Relaxed structures: RuO4

Biaxial strain was applied to RuO4 in the (001) plane. Positive strain is tensile. The atoms and the rest of the lattice relaxed, so that the only stress is the imposed one.

RuO4 (C2/c), -1% biaxial strain in the (001) plane, relaxed in r2SCAN+D3(BJ) (VASP):
{"group": "C2/c", "cell": {"a": 9.052, "b": 4.264, "c": 8.297, "beta": 116.45}, "sites": [["O", "8f", 0.119, 0.0153, 0.4265], ["O", "8f", 0.121, 0.473, 0.1923], ["Ru", "4e", 0, 0.2441, 0.25]]}

RuO4 (C2/c), -1% biaxial strain in the (001) plane, relaxed in BEEF-vdW (VASP):
{"group": "C2/c", "cell": {"a": 9.598, "b": 4.623, "c": 8.98, "beta": 116.5}, "sites": [["O", "8f", 0.1128, 0.0225, 0.4147], ["O", "8f", 0.1156, 0.4481, 0.1971], ["Ru", "4e", 0, 0.2353, 0.25]]}

RuO4 (C2/c), -1% biaxial strain in the (001) plane, relaxed in r2SCAN+rVV10 (VASP):
{"group": "C2/c", "cell": {"a": 8.974, "b": 4.223, "c": 8.23, "beta": 116.38}, "sites": [["O", "8f", 0.1197, 0.0137, 0.4273], ["O", "8f", 0.1216, 0.4747, 0.1917], ["Ru", "4e", 0, 0.2441, 0.25]]}

RuO4 (C2/c), -1% biaxial strain in the (001) plane, relaxed in LDA (SIESTA):
{"group": "C2/c", "cell": {"a": 8.796, "b": 4.124, "c": 8.023, "beta": 116.37}, "sites": [["O", "8f", 0.1238, 0.0056, 0.9334], ["O", "8f", 0.125, 0.4808, 0.6891], ["Ru", "4e", 0, 0.2432, 0.75]]}

RuO4 (C2/c), +1% biaxial strain in the (001) plane, relaxed in r2SCAN+D3(BJ) (VASP):
{"group": "C2/c", "cell": {"a": 9.235, "b": 4.35, "c": 8.245, "beta": 116.88}, "sites": [["O", "8f", 0.1183, 0.4696, 0.6918], ["O", "8f", 0.1183, 0.0205, 0.9278], ["Ru", "4e", 0, 0.2453, 0.75]]}

RuO4 (C2/c), +1% biaxial strain in the (001) plane, relaxed in BEEF-vdW (VASP):
{"group": "C2/c", "cell": {"a": 9.792, "b": 4.717, "c": 8.903, "beta": 116.98}, "sites": [["O", "8f", 0.1122, 0.0287, 0.9166], ["O", "8f", 0.113, 0.4462, 0.6965], ["Ru", "4e", 0, 0.2376, 0.75]]}

RuO4 (C2/c), +1% biaxial strain in the (001) plane, relaxed in r2SCAN+rVV10 (VASP):
{"group": "C2/c", "cell": {"a": 9.155, "b": 4.308, "c": 8.181, "beta": 116.84}, "sites": [["O", "8f", 0.119, 0.0183, 0.9287], ["O", "8f", 0.1191, 0.4708, 0.6915], ["Ru", "4e", 0, 0.2448, 0.75]]}

RuO4 (C2/c), +1% biaxial strain in the (001) plane, relaxed in LDA (SIESTA):
{"group": "C2/c", "cell": {"a": 8.974, "b": 4.207, "c": 7.971, "beta": 116.98}, "sites": [["O", "8f", 0.1222, 0.4767, 0.1888], ["O", "8f", 0.1234, 0.0101, 0.4352], ["Ru", "4e", 0, 0.2438, 0.25]]}

RuO4 (C2/c), +2% biaxial strain in the (001) plane, relaxed in r2SCAN+D3(BJ) (VASP):
{"group": "C2/c", "cell": {"a": 9.327, "b": 4.393, "c": 8.22, "beta": 117.07}, "sites": [["O", "8f", 0.117, 0.4679, 0.1915], ["O", "8f", 0.1179, 0.023, 0.4286], ["Ru", "4e", 0, 0.2458, 0.25]]}

RuO4 (C2/c), +2% biaxial strain in the (001) plane, relaxed in BEEF-vdW (VASP):
{"group": "C2/c", "cell": {"a": 9.889, "b": 4.763, "c": 8.878, "beta": 117.24}, "sites": [["O", "8f", 0.1118, 0.4448, 0.1963], ["O", "8f", 0.1118, 0.0313, 0.4174], ["Ru", "4e", 0, 0.2383, 0.25]]}

RuO4 (C2/c), +2% biaxial strain in the (001) plane, relaxed in r2SCAN+rVV10 (VASP):
{"group": "C2/c", "cell": {"a": 9.246, "b": 4.351, "c": 8.155, "beta": 117.04}, "sites": [["O", "8f", 0.1177, 0.4692, 0.1911], ["O", "8f", 0.1187, 0.0209, 0.4294], ["Ru", "4e", 0, 0.2454, 0.25]]}

RuO4 (C2/c), +2% biaxial strain in the (001) plane, relaxed in LDA (SIESTA):
{"group": "C2/c", "cell": {"a": 9.063, "b": 4.249, "c": 7.946, "beta": 117.28}, "sites": [["O", "8f", 0.121, 0.4745, 0.6888], ["O", "8f", 0.1232, 0.0124, 0.9361], ["Ru", "4e", 0, 0.244, 0.75]]}

RuO4 (C2/c), +2% biaxial strain in the (001) plane, other dimensions held, relaxed in r2SCAN+D3(BJ) (VASP):
{"group": "C2/c", "cell": {"a": 9.327, "b": 4.393, "c": 8.305, "beta": 117.12}, "sites": [["O", "8f", 0.1172, 0.4675, 0.6925], ["O", "8f", 0.1176, 0.0227, 0.9271], ["Ru", "4e", 0, 0.2454, 0.75]]}

RuO4 (C2/c), +2% biaxial strain in the (001) plane, other dimensions held, relaxed in BEEF-vdW (VASP):
{"group": "C2/c", "cell": {"a": 9.889, "b": 4.763, "c": 8.976, "beta": 117.16}, "sites": [["O", "8f", 0.1115, 0.0286, 0.4156], ["O", "8f", 0.1119, 0.4419, 0.1971], ["Ru", "4e", 0, 0.2354, 0.25]]}

RuO4 (C2/c), +2% biaxial strain in the (001) plane, other dimensions held, relaxed in r2SCAN+rVV10 (VASP):
{"group": "C2/c", "cell": {"a": 9.246, "b": 4.351, "c": 8.237, "beta": 117.08}, "sites": [["O", "8f", 0.1178, 0.4687, 0.1919], ["O", "8f", 0.1185, 0.0206, 0.4279], ["Ru", "4e", 0, 0.245, 0.25]]}

RuO4 (C2/c), +2% biaxial strain in the (001) plane, other dimensions held, relaxed in LDA (SIESTA):
{"group": "C2/c", "cell": {"a": 9.063, "b": 4.249, "c": 8.029, "beta": 117.14}, "sites": [["O", "8f", 0.1212, 0.4753, 0.1896], ["O", "8f", 0.1224, 0.0132, 0.4343], ["Ru", "4e", 0, 0.2447, 0.25]]}
